Relaxed structures: CaCeFe2O6

Hydrostatic pressure was applied to CaCeFe2O6. The atoms and the lattice relaxed at each pressure.

CaCeFe2O6 (R32), at 2 GPa, spin-polarized, relaxed in PBEsol (GPAW):
{"group": "R32", "cell": {"a": 5.359, "c": 12.685}, "sites": [["Ca", "3b", 0, 0, 0.5], ["Ce", "3a", 0, 0, 0], ["Fe", "6c", 0, 0, 0.2488], ["O", "9d", 0, 0.424, 0], ["O", "9e", 0, 0.569, 0.5]]}

CaCeFe2O6 (R32), at 4 GPa, spin-polarized, relaxed in PBEsol (GPAW):
{"group": "R32", "cell": {"a": 5.342, "c": 12.622}, "sites": [["Ca", "3b", 0, 0, 0.5], ["Ce", "3a", 0, 0, 0], ["Fe", "6c", 0, 0, 0.2488], ["O", "9d", 0, 0.4248, 0], ["O", "9e", 0, 0.5692, 0.5]]}

CaCeFe2O6 (R32), at 8 GPa, spin-polarized, relaxed in PBEsol (GPAW):
{"group": "R32", "cell": {"a": 5.309, "c": 12.499}, "sites": [["Ca", "3b", 0, 0, 0.5], ["Ce", "3a", 0, 0, 0], ["Fe", "6c", 0, 0, 0.2489], ["O", "9d", 0, 0.4262, 0], ["O", "9e", 0, 0.5695, 0.5]]}
